Relaxed structures from a DFT study of interstitial Ni in HfO2 (P21/c)

They can include metastable forms and reference structures, such as a clean host or a free molecule. Learned potentials proposed many of the starting structures, and made any amorphous part.

A periodic cell (Hf48NiO96, charge +1, atomic moments summing to 1 μB), relaxed in r2SCAN:
145
Lattice="-4.249 10.3634 -5.2171 -4.249 -10.3634 -5.2171 -6.8419 0 10.4537" pbc="T T T"
Hf -7.781 0.21 -8.804
O -8.726 -1.325 -7.685
O -6.86 -4.307 -7.026
O -6.9 0.861 -7.002
Hf -10.304 -0.214 -6.698
Hf -8.032 -2.806 -6.296
Hf -8.045 2.397 -6.284
O -6.313 -1.718 -6.042
O -6.315 3.461 -6.024
O -4.52 -9.1 -5.3
O -4.488 -3.925 -5.341
O -9.602 1.258 -5.317
O -4.493 1.256 -5.346
O -4.493 6.432 -5.333
O -9.124 -1.257 -5.105
O -7.294 -3.455 -4.411
O -7.283 1.738 -4.41
O -7.309 6.897 -4.41
Hf -5.601 -7.538 -4.132
Hf -10.68 -2.397 -4.138
Hf -5.566 -2.377 -4.142
Hf -5.563 2.816 -4.131
Hf -5.609 7.976 -4.126
Hf -8.471 -4.964 -3.687
Hf -3.352 -4.963 -3.694
Hf -8.422 0.214 -3.723
Hf -3.353 0.216 -3.694
Hf -8.474 5.393 -3.681
Hf -3.352 5.403 -3.696
O -6.753 -6.038 -3.41
O -11.824 -0.859 -3.42
O -6.721 -0.861 -3.429
O -6.749 4.313 -3.41
O -4.997 -8.995 -2.681
O -10.038 -3.853 -2.711
O -4.924 -3.848 -2.728
O -10 1.326 -2.736
O -4.918 1.337 -2.726
O -4.921 6.521 -2.722
O -4.439 -6.511 -2.494
O -9.48 -1.368 -2.523
O -4.432 -1.336 -2.496
O -9.556 3.843 -2.482
O -4.435 3.853 -2.493
O -7.724 -4.325 -1.794
O -2.613 -4.315 -1.805
O -12.79 0.869 -1.765
O -7.722 0.858 -1.802
O -2.611 0.871 -1.799
O -7.728 6.051 -1.794
Hf -10.945 -0.21 -1.617
Hf -6.006 -5.399 -1.518
Hf -6 -0.219 -1.519
Hf -6.002 4.971 -1.523
Hf -8.876 -2.826 -1.073
Hf -3.797 -2.811 -1.089
Hf -8.867 2.388 -1.079
Hf -3.792 2.376 -1.082
Hf -8.913 7.548 -1.073
O -7.183 -6.908 -0.794
O -12.277 -1.717 -0.825
O -7.169 -1.731 -0.804
O -2.084 -1.728 -0.807
O -7.167 3.467 -0.794
O -2.073 3.467 -0.807
O -7.194 8.626 -0.794
O -10.47 -3.923 -0.098
O -5.362 -3.93 -0.111
O -10.422 1.268 -0.131
O -5.359 1.257 -0.111
O -10.476 6.436 -0.099
O -5.352 6.44 -0.113
Ni -12.787 -0.003 0.014
O -9.989 -6.439 0.137
O -4.876 -6.44 0.125
O -9.957 -1.263 0.096
O -4.869 -1.257 0.123
O -9.983 3.932 0.128
O -4.865 3.93 0.123
O -8.163 -8.645 0.838
O -8.154 -3.467 0.82
O -13.262 -3.448 0.817
O -8.143 1.729 0.82
O -3.059 1.732 0.817
O -8.161 6.903 0.819
O -13.289 1.714 0.855
Hf -6.445 -7.557 1.091
Hf -11.519 -2.407 1.096
Hf -6.435 -2.376 1.095
Hf -11.533 2.824 1.101
Hf -6.43 2.812 1.102
Hf -9.324 -4.972 1.541
Hf -9.318 0.221 1.522
Hf -4.228 0.219 1.531
Hf -9.329 5.402 1.54
O -7.616 -6.056 1.821
O -12.779 -0.869 1.797
O -7.616 -0.871 1.812
O -2.505 -0.857 1.814
O -12.725 4.308 1.814
O -7.614 4.316 1.818
O -5.792 -3.853 2.506
O -10.897 -3.848 2.502
O -10.914 1.33 2.487
O -5.796 1.337 2.509
O -10.904 6.52 2.515
O -10.421 -6.515 2.747
O -10.444 -1.337 2.714
O -5.31 -1.337 2.739
O -10.415 3.843 2.734
O -5.303 3.849 2.741
O -10.404 9.034 2.761
O -8.593 -4.319 3.435
O -8.6 0.863 3.42
O -3.507 0.861 3.442
O -8.594 6.054 3.436
Hf -11.994 -5.391 3.708
Hf -6.875 -5.402 3.709
Hf -11.987 -0.201 3.708
Hf -6.874 -0.215 3.707
Hf -11.989 4.961 3.71
Hf -6.876 4.963 3.707
Hf -9.763 -2.804 4.145
Hf -9.761 2.373 4.146
Hf -9.786 7.539 4.148
Hf -9.799 -7.956 4.154
Hf -4.662 2.377 4.155
O -8.057 -6.916 4.432
O -8.048 -1.721 4.427
O -8.044 3.454 4.428
O -6.223 1.249 5.13
O -10.849 -6.44 5.347
O -10.846 -1.249 5.337
O -10.843 3.927 5.348
O -5.734 -1.256 5.359
O -10.895 9.095 5.38
O -9.026 -3.454 6.039
O -9.022 1.721 6.04
Hf -7.309 -2.373 6.321
Hf -7.307 2.805 6.321
Hf -5.082 0.201 6.758
O -8.47 -0.863 7.047
O -8.476 4.319 7.032
O -6.625 1.337 7.752
Hf -7.751 -0.221 8.945

A periodic cell (Hf48NiO96, charge +3, atomic moments summing to 1 μB), relaxed in r2SCAN:
145
Lattice="-4.249 10.3634 -5.2171 -4.249 -10.3634 -5.2171 -6.8419 0 10.4537" pbc="T T T"
Hf -7.607 0.208 -8.911
O -8.676 -1.34 -7.7
O -6.891 -4.328 -7.005
O -6.865 0.861 -7.008
Hf -10.241 -0.212 -6.729
Hf -8.054 -2.812 -6.29
Hf -8.039 2.375 -6.287
O -6.313 -1.752 -6.009
O -6.316 3.451 -6.015
O -4.493 -9.117 -5.331
O -4.594 -3.979 -5.269
O -4.487 1.237 -5.329
O -9.613 1.269 -5.318
O -4.485 6.423 -5.322
O -9.132 -1.25 -5.089
O -7.345 -3.448 -4.367
O -7.297 1.725 -4.403
O -7.31 6.935 -4.406
Hf -5.572 -7.558 -4.117
Hf -10.693 -2.373 -4.119
Hf -5.648 -2.38 -4.072
Hf -5.572 2.796 -4.136
Hf -5.56 7.99 -4.127
Hf -8.49 -4.973 -3.663
Hf -3.37 -5.014 -3.655
Hf -8.488 0.236 -3.689
Hf -3.347 0.209 -3.685
Hf -8.425 5.376 -3.694
Hf -3.374 5.39 -3.686
O -6.757 -6.04 -3.389
O -11.867 -0.869 -3.393
O -6.771 -0.851 -3.405
O -6.751 4.325 -3.421
O -4.914 -9.03 -2.716
O -4.921 -3.85 -2.696
O -10.04 -3.836 -2.691
O -4.919 1.333 -2.722
O -10.042 1.351 -2.699
O -4.946 6.515 -2.714
O -4.444 -6.519 -2.48
O -9.552 -1.33 -2.466
O -4.442 -1.339 -2.512
O -4.466 3.846 -2.482
O -9.56 3.873 -2.476
O -2.592 -4.339 -1.798
O -12.843 0.87 -1.782
O -7.721 0.882 -1.804
O -2.61 0.854 -1.81
O -7.795 6.044 -1.808
O -7.735 -4.293 -1.723
Hf -5.989 -0.165 -1.557
Hf -6.018 -5.398 -1.518
Hf -11.136 -0.215 -1.504
Hf -6.017 4.971 -1.505
Hf -8.917 -2.763 -1.08
Hf -3.708 -2.808 -1.138
Hf -8.893 2.36 -1.066
Hf -3.792 2.375 -1.081
Hf -8.894 7.583 -1.057
O -7.19 -6.887 -0.774
O -12.281 -1.738 -0.777
O -7.147 -1.702 -0.786
O -2.017 -1.744 -0.839
O -2.078 3.439 -0.796
O -7.198 3.468 -0.785
O -7.193 8.656 -0.793
O -10.408 -3.938 -0.069
O -5.321 -3.908 -0.115
O -10.473 1.252 -0.088
O -5.357 1.271 -0.102
O -10.483 6.423 -0.089
O -5.386 6.437 -0.102
O -4.758 -1.194 0.05
O -10.001 -6.455 0.133
O -4.879 -6.425 0.128
O -9.97 -1.262 0.148
O -9.981 3.907 0.134
O -4.879 3.934 0.129
O -8.159 -8.638 0.826
O -13.264 -3.48 0.831
O -13.266 1.71 0.823
O -8.128 1.651 0.814
O -3.039 1.747 0.812
O -8.173 6.913 0.816
Hf -6.176 -2.341 0.914
O -8.12 -3.41 0.959
Hf -6.45 -7.549 1.102
Hf -11.57 -2.393 1.109
Hf -11.565 2.806 1.112
Hf -6.434 2.807 1.09
Hf -9.402 -5.059 1.536
Hf -9.379 0.234 1.534
Hf -4.162 0.249 1.537
Hf -9.322 5.388 1.548
O -7.643 -6.041 1.848
O -12.704 -0.871 1.834
O -2.471 -0.853 1.8
O -12.73 4.298 1.836
O -7.613 4.304 1.819
O -7.624 -1.025 1.857
O -5.932 -3.749 2.537
O -10.89 1.31 2.514
O -5.795 1.321 2.513
O -10.905 6.506 2.514
O -10.925 -3.875 2.562
Ni -8.009 -2.653 2.644
O -10.414 -6.508 2.743
O -5.259 -1.3 2.683
O -10.413 3.827 2.741
O -5.306 3.841 2.743
O -10.413 9.012 2.729
O -10.38 -1.386 2.754
O -8.58 -4.218 3.427
O -8.563 0.831 3.418
O -3.46 0.89 3.421
O -8.587 6.045 3.432
Hf -12.039 -5.431 3.717
Hf -6.83 -5.447 3.742
Hf -12.025 -0.212 3.722
Hf -6.796 -0.135 3.716
Hf -11.966 4.94 3.726
Hf -6.878 4.959 3.705
Hf -9.776 -7.998 4.164
Hf -9.756 2.359 4.152
Hf -4.63 2.385 4.153
Hf -9.764 7.551 4.16
Hf -10.019 -2.823 4.301
O -8.061 -1.817 4.293
O -8.075 -6.861 4.446
O -8.044 3.445 4.424
O -6.206 1.263 5.123
O -5.794 -1.255 5.32
O -10.853 -6.452 5.355
O -10.885 -1.278 5.371
O -10.84 3.904 5.356
O -10.829 9.103 5.354
O -9.066 -3.47 6.042
O -9.018 1.703 6.029
Hf -7.295 -2.432 6.34
Hf -7.329 2.791 6.32
Hf -5.08 0.216 6.768
O -8.466 -0.886 6.972
O -8.496 4.291 7.048
O -6.652 1.335 7.728
Hf -7.718 -0.213 8.915

A periodic cell (Hf48NiO96, charge +1, atomic moments summing to 1 μB), relaxed in r2SCAN:
145
Lattice="-4.249 10.3634 -5.2171 -4.249 -10.3634 -5.2171 -6.8419 0 10.4537" pbc="T T T"
Hf -7.609 0.212 -8.912
O -8.681 -1.343 -7.706
O -6.861 -4.321 -7.023
O -6.877 0.855 -7.011
Hf -10.244 -0.223 -6.728
Hf -8.04 -2.813 -6.298
Hf -8.044 2.37 -6.298
O -6.322 -1.74 -6.022
O -6.32 3.445 -6.014
O -4.485 -9.112 -5.339
O -4.491 -3.928 -5.34
O -4.567 1.215 -5.286
O -9.611 1.252 -5.32
O -4.488 6.429 -5.335
O -9.119 -1.261 -5.088
O -7.293 -3.453 -4.406
O -7.324 1.729 -4.386
O -7.295 6.902 -4.405
Hf -5.566 -7.556 -4.131
Hf -10.693 -2.372 -4.123
Hf -5.575 -2.379 -4.13
Hf -5.625 2.804 -4.089
Hf -5.569 7.98 -4.135
Hf -8.446 -4.952 -3.684
Hf -3.361 -4.964 -3.7
Hf -8.479 0.21 -3.675
Hf -3.368 0.188 -3.672
Hf -8.482 5.405 -3.685
Hf -3.351 5.394 -3.689
O -6.737 -6.045 -3.415
O -11.86 -0.862 -3.402
O -6.75 -0.867 -3.407
O -6.763 4.327 -3.405
O -4.925 -9.032 -2.723
O -10.036 -3.849 -2.709
O -4.926 -3.847 -2.722
O -10.04 1.341 -2.7
O -4.923 1.332 -2.707
O -4.921 6.51 -2.723
O -4.435 -6.518 -2.489
O -9.557 -1.334 -2.476
O -4.444 -1.337 -2.485
O -9.553 3.847 -2.474
O -4.444 3.847 -2.495
O -7.723 -4.309 -1.791
O -2.624 -4.311 -1.804
O -12.839 0.868 -1.789
O -7.733 0.867 -1.774
O -2.603 0.852 -1.802
O -7.732 6.049 -1.789
Hf -6.003 -5.399 -1.518
Hf -11.124 -0.215 -1.508
Hf -6.013 -0.219 -1.52
Hf -6.003 4.982 -1.527
Hf -8.893 -2.802 -1.072
Hf -3.791 -2.806 -1.075
Hf -8.897 2.39 -1.077
Hf -3.744 2.376 -1.113
Hf -8.898 7.556 -1.075
O -7.183 -6.903 -0.8
O -12.294 -1.729 -0.797
O -7.184 -1.719 -0.791
O -2.067 -1.725 -0.804
O -7.14 3.44 -0.817
O -2.04 3.45 -0.821
O -7.18 8.638 -0.796
O -10.466 -3.927 -0.112
O -5.36 -3.922 -0.107
O -10.445 1.253 -0.077
O -5.319 1.26 -0.128
O -10.473 6.438 -0.1
O -5.358 6.44 -0.104
O -10.014 -6.436 0.104
O -4.876 -6.437 0.126
O -9.99 -1.259 0.135
O -4.874 -1.257 0.123
O -9.972 3.924 0.146
O -4.803 3.952 0.089
O -8.167 -8.637 0.808
O -13.27 -3.47 0.816
O -8.162 -3.455 0.822
O -13.27 1.717 0.825
O -8.117 1.727 0.831
O -3.039 1.731 0.804
O -8.168 6.91 0.822
Hf -6.268 2.789 1.002
Hf -6.443 -7.558 1.094
Hf -11.563 -2.383 1.096
Hf -6.444 -2.371 1.096
Hf -11.566 2.807 1.114
Hf -9.331 -4.968 1.533
Hf -9.37 0.184 1.542
Hf -4.183 0.199 1.525
Hf -9.355 5.424 1.528
O -7.616 -6.052 1.814
O -12.734 -0.88 1.818
O -7.627 -0.856 1.817
O -2.483 -0.879 1.811
O -12.736 4.316 1.819
O -7.581 4.338 1.756
O -10.898 -3.849 2.501
O -5.795 -3.845 2.505
O -10.934 1.321 2.546
O -5.734 1.315 2.474
O -10.905 6.521 2.507
Ni -8.181 2.666 2.567
O -10.414 -6.525 2.724
O -10.416 -1.333 2.736
O -5.305 -1.34 2.732
O -5.279 3.85 2.706
O -10.411 9.026 2.735
O -10.447 3.846 2.765
O -8.593 -4.318 3.426
O -8.594 0.91 3.438
O -3.458 0.861 3.425
O -8.582 6.039 3.418
Hf -11.976 -5.399 3.7
Hf -6.877 -5.4 3.708
Hf -12.013 -0.24 3.711
Hf -6.854 -0.225 3.7
Hf -12.014 4.972 3.715
Hf -6.84 4.998 3.7
Hf -9.763 -7.99 4.147
Hf -9.762 -2.81 4.148
Hf -4.636 2.367 4.126
Hf -9.762 7.55 4.145
Hf -9.941 2.367 4.27
O -8.038 -6.91 4.434
O -8.05 -1.706 4.419
O -8.104 3.466 4.396
O -6.233 1.264 5.091
O -10.84 -6.438 5.346
O -10.85 -1.266 5.35
O -5.736 -1.249 5.338
O -10.844 9.099 5.348
O -10.887 3.911 5.377
O -9.022 -3.459 6.035
O -9.056 1.718 6.055
Hf -7.309 -2.367 6.313
Hf -7.303 2.792 6.31
Hf -5.08 0.217 6.75
O -8.48 -0.874 7.039
O -8.476 4.302 7.018
O -6.655 1.335 7.711
Hf -7.725 -0.226 8.929

A periodic cell (Hf24NiO48, charge +3, net moment 1 μB), relaxed in HSE06:
73
Lattice="5.9776 -5.1817 -5.2301 5.9776 5.1817 -5.2301 3.3847 0 10.4407" pbc="T T T"
O 8.499 0.928 -7.006
Hf 10.214 -0.171 -6.739
Hf 7.313 -2.736 -6.289
Hf 7.338 2.448 -6.281
O 9.03 -1.687 -6.035
O 10.914 1.295 -5.301
O 6.174 -1.204 -5.13
O 11.332 -1.236 -5.121
O 6.247 3.983 -5.091
O 8.025 -3.409 -4.407
O 8.058 1.775 -4.403
Hf 9.748 -2.356 -4.149
Hf 9.765 2.842 -4.132
Hf 11.919 0.174 -3.713
Hf 6.87 0.268 -3.691
O 8.585 -0.831 -3.429
O 5.316 -3.786 -2.698
O 5.293 1.381 -2.713
O 10.401 1.359 -2.677
O 5.78 -1.296 -2.492
O 10.919 -1.298 -2.536
O 5.808 3.893 -2.482
O 2.446 0.897 -1.814
O 7.599 0.896 -1.806
O 12.738 1.035 -1.816
O 7.605 -4.266 -1.726
Hf 9.315 -0.167 -1.574
Hf 4.217 -0.153 -1.53
Hf 14.508 -0.187 -1.492
Hf 6.425 -2.715 -1.079
Hf 6.436 2.407 -1.088
Hf 11.299 2.421 -0.925
O 3.081 -1.675 -0.798
O 8.198 -1.693 -0.796
O 8.17 3.474 -0.782
O 4.856 1.282 -0.107
O 10.596 -1.155 0.026
O 9.888 1.262 -0.036
O 5.38 -1.218 0.126
O 7.165 1.726 0.835
O 12.264 1.813 0.81
Hf 9.185 -2.308 0.9
O 7.229 -3.353 0.967
Hf 8.826 2.86 1.145
Hf 5.961 0.258 1.519
Hf 0.901 0.253 1.562
Hf 11.165 0.274 1.572
O 2.645 -0.807 1.834
O 12.881 -0.786 1.802
O 7.692 4.383 1.846
O 7.734 -0.996 1.853
O 9.417 -3.692 2.529
O 4.464 1.355 2.502
O 9.551 1.392 2.542
Ni 7.335 -2.601 2.635
O 4.972 -1.344 2.745
O 10.093 -1.253 2.676
O 10.034 3.928 2.736
O 6.8 0.866 3.405
Hf 3.321 -0.168 3.704
Hf 8.563 -0.088 3.717
Hf 5.67 2.408 4.087
O 7.292 -1.774 4.267
O 7.334 3.52 4.404
O 9.107 -3.879 5.133
O 4.065 1.301 5.096
O 9.138 1.323 5.133
O 4.449 -1.21 5.376
O 6.304 1.812 6.031
Hf 8.063 -2.377 6.325
Hf 8.051 2.864 6.333
Hf 5.192 0.251 6.76
O 6.887 -0.801 6.948

A periodic cell (Hf24NiO48, charge +2), relaxed in HSE06:
73
Lattice="5.9776 -5.1817 -5.2301 5.9776 5.1817 -5.2301 3.3847 0 10.4407" pbc="T T T"
O 8.447 0.889 -7.019
Hf 10.126 -0.218 -6.716
Hf 7.241 -2.754 -6.33
Hf 7.25 2.364 -6.322
O 8.993 -1.757 -6.033
O 10.829 1.265 -5.325
O 6.23 -1.274 -5.148
O 11.323 -1.256 -5.119
O 6.167 3.922 -5.093
O 8.06 -3.581 -4.454
O 8.066 1.748 -4.442
Hf 9.807 -2.371 -4.151
Hf 9.817 2.748 -4.144
Hf 6.932 0.211 -3.756
Hf 11.999 0.199 -3.703
Hf 6.628 -4.983 -3.581
O 8.611 -0.898 -3.454
O 5.345 1.332 -2.769
O 5.205 -3.813 -2.673
O 10.419 1.317 -2.733
O 5.877 -1.373 -2.568
O 10.907 -1.353 -2.513
O 5.737 3.845 -2.474
O 7.571 -4.343 -1.822
O 7.608 0.841 -1.833
O 12.72 0.86 -1.812
Hf 4.452 -0.205 -1.662
O 2.538 0.798 -1.675
Hf 9.336 -0.229 -1.533
Hf 14.419 -0.222 -1.536
Hf 6.459 -2.814 -1.071
Hf 6.483 2.382 -1.097
O 8.191 3.458 -0.873
O 8.176 -1.749 -0.821
O 3.022 -1.611 -0.794
O 4.917 1.252 -0.151
O 9.974 1.253 -0.132
Ni 2.549 -0.006 -0.009
O 5.374 -1.264 0.062
O 10.469 -1.259 0.1
O 7.18 -3.464 0.806
O 7.189 1.74 0.789
O 12.264 1.746 0.792
Hf 8.906 -2.38 1.074
Hf 8.907 2.804 1.064
Hf 6.025 0.216 1.504
Hf 11.108 0.222 1.501
O 2.564 -0.807 1.66
O 7.723 -0.868 1.78
O 12.839 -0.843 1.798
O 7.744 4.316 1.794
O 9.596 -3.848 2.515
O 4.421 1.323 2.47
O 9.536 1.346 2.482
O 4.869 -1.34 2.684
O 10.025 -1.322 2.7
O 10.045 3.852 2.725
O 6.72 0.857 3.405
Hf 3.359 -0.177 3.682
Hf 8.444 -0.206 3.67
Hf 5.56 -2.807 4.123
Hf 5.559 2.372 4.134
O 7.287 -1.728 4.389
O 7.279 3.433 4.408
O 9.09 -3.926 5.139
O 3.988 1.238 5.1
O 9.12 1.248 5.088
O 4.501 -1.245 5.327
O 6.274 1.722 6.072
Hf 8.006 -2.375 6.268
Hf 7.983 2.794 6.296
Hf 5.131 0.171 6.746
O 6.898 -0.84 7.014

A periodic cell (Hf24NiO48, charge +1, net moment 1 μB), relaxed in HSE06:
73
Lattice="5.9776 -5.1817 -5.2301 5.9776 5.1817 -5.2301 3.3847 0 10.4407" pbc="T T T"
O 8.441 0.854 -7.023
Hf 10.143 -0.221 -6.723
Hf 7.261 -2.78 -6.321
Hf 7.281 2.367 -6.327
O 9.002 -1.749 -6.032
O 10.835 1.255 -5.327
O 6.224 -1.262 -5.146
O 11.323 -1.256 -5.116
O 6.17 3.914 -5.095
O 8.013 -3.474 -4.395
O 8.057 1.742 -4.442
Hf 9.797 2.773 -4.152
Hf 9.777 -2.374 -4.146
Hf 6.915 0.214 -3.75
Hf 11.989 0.205 -3.704
Hf 6.692 -4.982 -3.593
O 8.617 -0.862 -3.45
O 5.337 1.332 -2.769
O 5.222 -3.822 -2.683
O 10.416 1.329 -2.735
O 5.859 -1.365 -2.56
O 10.899 -1.347 -2.512
O 5.744 3.844 -2.474
O 7.572 -4.343 -1.792
O 2.547 0.867 -1.792
O 7.605 0.85 -1.826
O 12.716 0.855 -1.81
Hf 4.389 -0.205 -1.649
Hf 9.332 -0.221 -1.534
Hf 14.426 -0.223 -1.535
Hf 6.446 -2.809 -1.073
Hf 6.47 2.381 -1.091
O 3.07 -1.718 -0.851
O 8.172 -1.744 -0.825
O 8.177 3.456 -0.83
O 4.913 1.261 -0.148
O 9.976 1.254 -0.131
Ni 2.548 -0.006 -0.009
O 5.379 -1.26 0.071
O 10.468 -1.26 0.098
O 7.174 -3.455 0.813
O 7.189 1.735 0.798
O 12.271 1.739 0.794
Hf 8.902 -2.38 1.074
Hf 8.907 2.806 1.075
Hf 6.017 0.216 1.503
Hf 11.112 0.214 1.501
O 2.556 -0.874 1.778
O 7.727 -0.862 1.778
O 12.839 -0.856 1.793
O 7.737 4.317 1.797
O 9.569 -3.852 2.506
O 4.419 1.322 2.474
O 9.545 1.34 2.48
O 4.896 -1.337 2.691
O 10.028 -1.335 2.702
O 10.047 3.854 2.724
O 6.729 0.858 3.401
Hf 3.352 -0.204 3.686
Hf 8.455 -0.211 3.672
Hf 5.564 -2.808 4.124
Hf 5.559 2.37 4.123
O 7.292 -1.733 4.385
O 7.278 3.44 4.4
O 9.086 -3.928 5.127
O 3.989 1.245 5.102
O 9.12 1.249 5.084
O 4.499 -1.251 5.326
O 6.288 1.72 6.028
Hf 8.019 -2.379 6.271
Hf 7.997 2.795 6.288
Hf 5.137 0.197 6.741
O 6.895 -0.844 6.989

A periodic cell (Hf24NiO48, charge +4), relaxed in HSE06:
73
Lattice="5.9776 -5.1817 -5.2301 5.9776 5.1817 -5.2301 3.3847 0 10.4407" pbc="T T T"
O 8.549 0.991 -7.191
Hf 10.245 -0.159 -7.029
Hf 7.34 2.385 -6.396
Hf 7.297 -2.75 -6.29
O 8.943 -1.275 -5.81
O 10.665 1.293 -5.482
O 6.22 -1.255 -5.083
O 6.264 3.917 -5.096
O 11.086 -1.032 -4.93
O 8.122 -3.47 -4.458
Ni 9.566 0.121 -4.533
O 8.267 1.394 -4.518
Hf 9.854 -2.573 -4.05
Hf 6.747 0.168 -3.668
Hf 12.208 0.185 -3.622
O 8.605 -0.916 -3.418
O 10.263 1.052 -3.092
O 5.386 -3.847 -2.774
O 5.315 1.313 -2.731
O 5.802 -1.327 -2.482
O 5.812 3.815 -2.488
O 10.88 -1.433 -2.437
O 7.679 0.882 -1.879
O 7.671 -4.284 -1.835
O 12.693 0.882 -1.796
O 2.575 1.032 -1.823
Hf 9.389 -0.273 -1.456
Hf 4.193 -0.181 -1.514
Hf 14.512 -0.226 -1.468
Hf 6.495 -2.802 -1.112
Hf 6.542 2.307 -1.135
O 8.155 -1.714 -0.818
O 2.974 -1.617 -0.704
O 8.107 3.527 -0.728
O 10.036 1.274 -0.208
O 4.905 1.351 -0.128
O 10.461 -1.276 0.135
O 5.364 -1.224 0.105
O 7.157 -3.463 0.764
O 7.222 1.695 0.76
O 12.357 1.702 0.79
Hf 8.944 -2.403 1.1
Hf 3.839 -2.255 1.067
Hf 8.948 2.793 1.079
Hf 0.961 0.216 1.507
Hf 6.117 0.187 1.532
Hf 11.111 0.225 1.473
O 7.76 -0.925 1.838
O 12.802 -0.942 1.76
O 2.584 -0.954 1.882
O 7.795 4.252 1.884
O 9.56 -3.843 2.522
O 4.497 1.199 2.517
O 9.566 1.327 2.459
O 4.924 -1.472 2.724
O 10.081 -1.317 2.732
O 10.077 3.859 2.737
O 6.822 0.875 3.382
Hf 3.376 -0.238 3.739
Hf 8.528 -0.194 3.695
Hf 5.69 -2.722 4.235
Hf 5.63 2.329 4.163
O 7.321 3.467 4.432
O 7.333 -1.657 4.477
O 9.179 -3.899 5.098
O 4.023 1.25 5.133
O 9.232 1.284 5.121
O 4.516 -1.257 5.353
O 6.388 1.656 5.994
Hf 8.05 -2.359 6.335
Hf 8.065 2.776 6.271
Hf 5.162 0.238 6.769
O 6.851 -0.894 7.107

A periodic cell (Hf24NiO48, charge +4, net moment 2 μB), relaxed in HSE06:
73
Lattice="5.9776 -5.1817 -5.2301 5.9776 5.1817 -5.2301 3.3847 0 10.4407" pbc="T T T"
O 8.466 0.902 -7.029
Hf 10.124 -0.223 -6.706
Hf 7.241 -2.72 -6.336
Hf 7.267 2.364 -6.343
O 8.99 -1.752 -6.012
O 10.859 1.243 -5.303
O 6.223 -1.245 -5.166
O 11.328 -1.293 -5.115
O 6.304 3.999 -5.123
O 8.056 -3.608 -4.453
O 8.097 1.75 -4.456
Hf 9.821 -2.367 -4.125
Hf 9.847 2.718 -4.132
Hf 6.963 0.221 -3.763
Hf 11.997 0.172 -3.702
Hf 6.612 -4.963 -3.527
O 8.62 -0.904 -3.441
O 5.36 1.336 -2.766
O 5.202 -3.799 -2.651
O 10.436 1.309 -2.712
O 5.906 -1.386 -2.587
O 10.931 -1.341 -2.507
O 5.748 3.843 -2.473
O 7.577 -4.344 -1.793
O 7.601 0.829 -1.82
O 12.757 0.887 -1.814
Hf 4.498 -0.221 -1.711
O 2.544 0.79 -1.662
Hf 9.338 -0.229 -1.522
Hf 14.484 -0.202 -1.548
Hf 6.48 2.377 -1.088
Hf 6.468 -2.797 -1.048
O 8.185 3.441 -0.885
O 8.193 -1.755 -0.799
O 3.053 -1.575 -0.786
O 4.805 1.18 -0.115
O 9.969 1.253 -0.121
Ni 2.567 0 -0.004
O 5.394 -1.288 0.062
O 10.498 -1.255 0.095
O 7.21 -3.468 0.848
O 7.152 1.73 0.801
O 12.277 1.752 0.769
Hf 8.95 -2.38 1.077
Hf 8.906 2.792 1.059
Hf 5.997 0.197 1.52
Hf 11.13 0.226 1.494
O 2.588 -0.792 1.653
O 7.719 -0.882 1.793
O 12.869 -0.83 1.79
O 7.759 4.326 1.79
O 9.627 -3.845 2.518
O 4.431 1.33 2.502
O 9.541 1.343 2.48
O 4.864 -1.337 2.686
O 10.039 -1.311 2.686
O 10.067 3.85 2.701
O 6.736 0.854 3.422
Hf 3.371 -0.167 3.705
Hf 8.477 -0.173 3.667
Hf 5.53 -2.799 4.128
Hf 5.581 2.389 4.145
O 7.278 -1.718 4.355
O 7.338 3.455 4.402
O 9.099 -3.895 5.141
O 4.02 1.246 5.119
O 9.143 1.292 5.086
O 4.494 -1.246 5.315
O 6.308 1.742 6.088
Hf 8.027 -2.389 6.256
Hf 8.015 2.803 6.292
Hf 5.143 0.168 6.727
O 6.916 -0.84 6.992

A periodic cell (Hf24NiO48, charge +4), relaxed in DD-RSH-CAM:
73
Lattice="5.9776 -5.1817 -5.2301 5.9776 5.1817 -5.2301 3.3847 0 10.4407" pbc="T T T"
O 8.551 1.01 -7.217
Hf 10.237 -0.153 -7.038
Hf 7.345 2.39 -6.397
Hf 7.303 -2.745 -6.294
O 8.939 -1.232 -5.803
O 10.649 1.286 -5.49
O 6.209 -1.258 -5.082
O 6.25 3.919 -5.092
O 11.064 -1.023 -4.891
O 8.13 -3.469 -4.471
Ni 9.566 0.126 -4.53
O 8.276 1.377 -4.534
Hf 9.855 -2.573 -4.043
Hf 6.759 0.163 -3.674
Hf 12.213 0.181 -3.616
O 8.627 -0.903 -3.419
O 10.268 1.034 -3.112
O 5.395 -3.848 -2.777
O 5.331 1.304 -2.735
O 5.798 -1.325 -2.482
O 5.8 3.817 -2.479
O 10.87 -1.443 -2.415
O 7.68 -4.269 -1.855
O 7.687 0.885 -1.893
O 12.7 0.898 -1.807
O 2.579 1.037 -1.832
Hf 9.387 -0.271 -1.456
Hf 4.19 -0.174 -1.514
Hf 14.513 -0.223 -1.462
Hf 6.496 -2.801 -1.114
Hf 6.553 2.304 -1.145
O 8.147 -1.705 -0.807
O 2.971 -1.608 -0.693
O 8.1 3.537 -0.717
O 10.049 1.274 -0.209
O 4.916 1.363 -0.129
O 10.442 -1.281 0.143
O 5.351 -1.227 0.107
O 7.157 -3.481 0.745
O 7.234 1.672 0.74
O 12.365 1.693 0.774
Hf 8.936 -2.41 1.101
Hf 3.832 -2.261 1.067
Hf 8.939 2.791 1.078
Hf 0.967 0.215 1.503
Hf 6.122 0.181 1.532
Hf 11.114 0.22 1.469
O 12.793 -0.953 1.768
O 2.579 -0.959 1.888
O 7.751 -0.943 1.855
O 7.791 4.239 1.903
O 9.57 -3.846 2.518
O 4.507 1.194 2.513
O 9.574 1.325 2.454
O 4.909 -1.477 2.728
O 10.068 -1.313 2.739
O 10.068 3.858 2.741
O 6.828 0.887 3.366
Hf 3.37 -0.239 3.736
Hf 8.521 -0.191 3.694
Hf 5.692 -2.714 4.239
Hf 5.636 2.329 4.169
O 7.317 3.476 4.449
O 7.323 -1.639 4.498
O 9.194 -3.893 5.095
O 4.034 1.247 5.13
O 9.243 1.285 5.118
O 4.505 -1.261 5.359
O 6.397 1.641 5.985
Hf 8.047 -2.361 6.337
Hf 8.064 2.773 6.275
Hf 5.165 0.236 6.774
O 6.846 -0.904 7.123
